Relaxed structures: La3Al2I2

In La3Al2I2, one Al atom in 8 (3-fold site) was replaced by Si or Fe. All runs used one cell of 28 atoms, in which the atoms and the lattice relaxed.

La3Al2I2 (P-1), relaxed in PBEsol:
{"group": "P-1", "cell": {"a": 4.292, "b": 10.079, "c": 11.0, "alpha": 69.85, "beta": 78.75, "gamma": 77.73}, "sites": [["Al", "2i", 0.1586, 0.7753, 0.9073], ["Al", "2i", 0.4268, 0.1123, 0.0342], ["I", "2i", 0.0799, 0.5177, 0.3231], ["I", "2i", 0.362, 0.8343, 0.4416], ["La", "2i", 0.0341, 0.1272, 0.8048], ["La", "2i", 0.2518, 0.1839, 0.3128], ["La", "2i", 0.3218, 0.452, 0.9041]]}

Si substituting for Al (3-fold site) in La3Al2I2 (P-1), 1 in 8, relaxed in PBEsol:
28
Lattice="0.0025 -8.5117 -0.0001 9.7673 -2.1308 -0.0501 3.3263 2.1271 10.3332" pbc="T T T"
Al 1.197 -2.138 0.33
Al 1.209 -6.371 0.363
Al 2.518 -8.516 0.92
Al 2.582 -4.249 0.9
La 5.706 -8.519 0.991
La 5.81 -4.259 1.06
La 9.171 -6.353 1.932
La 9.16 -2.164 1.933
La 2.835 -6.382 3.197
La 2.817 -2.13 3.203
I 6.141 -6.435 3.363
I 6.131 -2.088 3.376
I 9.632 -8.516 4.505
I 9.617 -4.257 4.53
I 3.466 -4.259 5.774
I 3.461 0 5.751
I 6.946 -6.373 6.906
I 6.946 -2.132 6.952
La 10.265 -6.391 7.091
La 10.271 -2.129 7.109
La 3.893 -6.421 8.326
La 3.889 -2.094 8.32
La 7.368 -4.282 9.272
La 7.37 0.031 9.252
Al 10.571 -4.225 9.388
Al 10.575 -0.042 9.391
Al 11.892 -6.386 9.906
Si 11.906 -2.138 9.917

Si substituting for Al (3-fold site) in La3Al2I2 (P-1), 1 in 8, relaxed in r2SCAN:
28
Lattice="-0.0025 -8.6364 0.0007 9.9133 -2.1562 -0.0558 3.3732 2.1592 10.6471" pbc="T T T"
Al 1.239 -6.473 0.332
Al 1.219 -2.163 0.298
Al 2.577 -8.643 0.892
Al 2.608 -4.313 0.881
La 5.817 -8.629 1.093
La 5.865 -4.315 1.1
La 9.358 -6.451 1.943
La 9.351 -2.179 1.942
La 2.873 -6.473 3.201
La 2.859 -2.162 3.2
I 6.25 -6.48 3.473
I 6.244 -2.144 3.475
I 9.821 -8.634 4.637
I 9.813 -4.314 4.657
I 3.464 -4.319 5.95
I 3.455 0 5.941
I 7.029 -6.469 7.114
I 7.022 -2.172 7.135
La 10.419 -6.478 7.401
La 10.414 -2.155 7.422
La 3.899 -6.505 8.63
La 3.901 -2.133 8.625
La 7.471 -4.334 9.503
La 7.458 0.012 9.479
Al 10.717 -4.282 9.724
Al 10.713 -0.03 9.727
Al 12.053 -6.473 10.253
Si 12.066 -2.158 10.261

Si substituting for Al (3-fold site) in La3Al2I2 (P-1), 1 in 8, relaxed in HSE06:
28
Lattice="-0.0027 -8.6268 0.0015 9.8782 -2.1535 -0.0497 3.3675 2.1559 10.6453" pbc="T T T"
Al 1.244 -6.465 0.323
Al 1.223 -2.161 0.293
Al 2.597 -8.632 0.871
Al 2.632 -4.309 0.858
La 5.87 -4.309 1.14
La 5.822 -8.62 1.157
La 9.333 -6.442 1.946
La 9.329 -2.178 1.943
La 2.862 -6.463 3.197
La 2.852 -2.161 3.193
I 6.223 -6.465 3.501
I 6.222 -2.151 3.503
I 9.803 -8.626 4.629
I 9.797 -4.309 4.648
I 3.437 -4.313 5.967
I 3.43 0 5.954
I 7.006 -6.464 7.091
I 6.999 -2.168 7.113
La 10.384 -6.473 7.411
La 10.387 -2.153 7.439
La 3.877 -6.502 8.631
La 3.879 -2.129 8.627
La 7.429 -4.33 9.449
La 7.418 0.012 9.433
Al 10.656 -4.282 9.753
Al 10.652 -0.026 9.754
Al 12.012 -6.467 10.266
Si 12.025 -2.156 10.269
